Relaxed structures: TlInClBr

In TlInClBr, every Tl atom was replaced by K, Rb or Cs. Each began in the structure of TlInClBr, and the atoms and the lattice relaxed within its symmetry.

TlInClBr (P4mm), unstable to distortion according to a learned potential, relaxed in PBEsol (VASP):
{"group": "P4mm", "cell": {"a": 3.825, "c": 7.639}, "sites": [["Br", "1b", 0.5, 0.5, 0.2536], ["Cl", "1b", 0.5, 0.5, 0.7513], ["In", "1a", 0, 0, 0.5081], ["Tl", "1a", 0, 0, 0.987]]}

KInClBr (P4mm), held on the lattice of TlInClBr, relaxed in PBEsol (VASP):
{"group": "P4mm", "cell": {"a": 3.825, "c": 7.638}, "sites": [["Br", "1b", 0.5, 0.5, 0.2535], ["Cl", "1b", 0.5, 0.5, 0.7606], ["In", "1a", 0, 0, 0.5035], ["K", "1a", 0, 0, 0.9824]]}
